Relaxed structures: CeNi2P2

Films of CeNi2P2 with (100) faces were cut to different thicknesses. Each has the bulk's composition, and bare surfaces. The in-plane lattice was held at the bulk's, and all atoms relaxed.

The (100) surface of CeNi2P2 (I4/mmm), 3.9 Å film, spin-polarized, relaxed in PBEsol:
10
Lattice="9.3567 0 0 0 3.8849 0 0 0 14.9426" pbc="T T F"
P 1.18 1.942 6.432
P 8.177 1.942 6.432
Ce 4.678 1.942 6.549
Ni 2.172 0 6.714
Ni 7.185 0 6.714
Ni 2.506 1.942 8.229
Ni 6.85 1.942 8.229
Ce 0 0 8.393
P 3.499 0 8.511
P 5.858 0 8.511

The (100) surface of CeNi2P2 (I4/mmm), 5.8 Å film, relaxed in PBEsol:
15
Lattice="9.3567 0 0 0 3.8849 0 0 0 16.8852" pbc="T T F"
P 1.171 1.942 6.437
P 8.185 1.942 6.437
Ce 4.678 1.942 6.576
Ni 2.202 0 6.707
Ni 7.155 0 6.707
Ce 0 0 8.443
P 3.535 0 8.443
P 5.822 0 8.443
Ni 2.33 1.942 8.443
Ni 7.027 1.942 8.443
Ni 2.202 0 10.178
Ni 7.155 0 10.178
Ce 4.678 1.942 10.309
P 1.171 1.942 10.448
P 8.185 1.942 10.448

The (100) surface of CeNi2P2 (I4/mmm), 7.8 Å film, spin-polarized, relaxed in PBEsol:
20
Lattice="9.3567 0 0 0 3.8849 0 0 0 18.8277" pbc="T T F"
P 1.19 1.942 6.429
P 8.167 1.942 6.429
Ce 4.678 1.942 6.533
Ni 2.2 0 6.71
Ni 7.157 0 6.71
Ce 0 0 8.447
P 3.523 0 8.436
P 5.833 0 8.436
Ni 2.342 1.942 8.466
Ni 7.015 1.942 8.466
Ni 2.337 0 10.362
Ni 7.02 0 10.362
P 1.155 1.942 10.392
Ce 4.678 1.942 10.381
P 8.202 1.942 10.392
Ni 2.478 1.942 12.118
Ni 6.878 1.942 12.118
Ce 0 0 12.295
P 3.489 0 12.399
P 5.868 0 12.399
